Relaxed structures: Ti3Si3N8

In Ti3Si3N8, one Si atom in 9 was replaced by B, Ga or Sb. All runs used one cell of 42 atoms, in which the atoms and the lattice relaxed.

B substituting for Si in Ti3Si3N8 (P-6), 1 in 9, spin-polarized, relaxed in PBE:
42
Lattice="8.0169 -0.008 0 -4.0155 6.9906 0 0 0 9.0945" pbc="T T T"
B 5.368 1.279 0.987
Si 2.41 1.641 0.987
N 6.69 2.147 0.987
N 4.085 2.235 0.987
Si 4.302 3.996 0.987
N 2.75 4.816 0.987
N -1.527 6.889 0.987
N 5.383 0.376 2.395
N 1.556 2.089 2.481
Ti -0.301 2.755 2.466
N 5.087 4.497 2.504
N 0.037 4.638 2.485
Ti 1.756 5.459 2.47
Ti -1.456 5.791 2.504
Si 5.346 1.239 3.966
Si 2.351 1.674 4.007
N -1.212 2.207 4.014
N 3.974 2.34 4.004
Si 4.259 4.072 4.015
N 2.728 4.91 4.007
N -1.514 6.925 4.013
N 5.363 0.335 5.534
N 1.552 2.111 5.534
Ti -0.268 2.793 5.534
N 5.06 4.526 5.534
N 0.008 4.667 5.534
Ti 1.75 5.428 5.534
Ti -1.486 5.819 5.534
Si 5.346 1.239 7.103
Si 2.351 1.674 7.062
N -1.212 2.207 7.054
N 3.974 2.34 7.065
Si 4.259 4.072 7.054
N 2.728 4.91 7.062
N -1.514 6.925 7.056
N 1.556 2.089 8.588
Ti -0.301 2.755 8.603
N 5.087 4.497 8.565
N 0.037 4.638 8.584
Ti 1.756 5.459 8.599
Ti -1.456 5.791 8.564
N 5.383 0.376 8.674

Ga substituting for Si in Ti3Si3N8 (P-6), 1 in 9, spin-polarized, relaxed in PBE:
42
Lattice="8.1254 -0.0331 0 -4.0913 7.0401 0 0 0 9.2161" pbc="T T T"
Ga 5.421 1.174 1
Si 2.376 1.686 1
N -1.077 2.248 1
N 3.951 2.426 1
Si 4.261 4.142 1
N 2.725 4.97 1
N -1.533 6.977 1
N 5.082 4.58 2.538
N -0.03 4.681 2.539
Ti -1.513 5.854 2.537
N 1.594 2.105 2.555
Ti -0.241 2.791 2.551
Ti 1.739 5.402 2.565
N 5.456 0.213 2.693
Si 5.442 1.22 4.107
Si 2.414 1.667 4.078
N -1.23 2.233 4.089
N 4.056 2.324 4.072
Si 4.301 4.075 4.072
N 2.724 4.83 4.095
N -1.559 6.956 4.082
N 5.461 0.298 5.608
N 1.596 2.103 5.608
Ti -0.256 2.782 5.608
N 5.096 4.552 5.608
N -0.007 4.676 5.608
Ti 1.748 5.412 5.608
Ti -1.519 5.837 5.608
Si 5.442 1.22 7.11
Si 2.414 1.667 7.139
N -1.23 2.233 7.128
N 4.056 2.324 7.145
Si 4.301 4.075 7.145
N 2.724 4.83 7.122
N -1.559 6.956 7.134
N 5.456 0.213 8.524
N 1.594 2.105 8.662
Ti -0.241 2.791 8.666
N 5.082 4.58 8.679
N -0.03 4.681 8.678
Ti 1.739 5.402 8.651
Ti -1.513 5.854 8.68

Sb substituting for Si in Ti3Si3N8 (P-6), 1 in 9, relaxed in PBE:
42
Lattice="8.1267 -0.053 0 -4.109 7.0664 0 0 0 9.3113" pbc="T T T"
N 2.652 -0.015 1.011
Sb 5.297 1.077 1.011
Si 2.321 1.726 1.011
N -1.122 2.241 1.011
N 3.864 2.527 1.011
Si 4.243 4.226 1.011
N 2.699 5.039 1.011
N 1.567 2.117 2.592
Ti -0.261 2.802 2.586
N 5.068 4.614 2.564
N -0.063 4.684 2.568
Ti 1.736 5.319 2.64
Ti -1.524 5.893 2.567
N 5.487 0.109 2.877
Si 2.416 1.667 4.126
N -1.224 2.261 4.137
N 4.069 2.311 4.104
Si 4.311 4.063 4.12
N -1.584 6.978 4.124
Si 5.454 1.227 4.206
N 2.724 4.782 4.162
N 5.484 0.292 5.666
N 1.6 2.103 5.666
Ti -0.242 2.808 5.666
N 5.109 4.541 5.666
N -0.002 4.704 5.666
Ti 1.752 5.43 5.666
Ti -1.527 5.864 5.666
Si 5.454 1.227 7.127
Si 2.416 1.667 7.206
N -1.224 2.261 7.196
N 4.069 2.311 7.228
Si 4.311 4.063 7.212
N 2.724 4.782 7.171
N -1.584 6.978 7.209
N 5.487 0.109 8.456
N 1.567 2.117 8.74
Ti -0.261 2.802 8.746
Ti 1.736 5.319 8.693
N 5.068 4.614 8.768
N -0.063 4.684 8.765
Ti -1.524 5.893 8.766
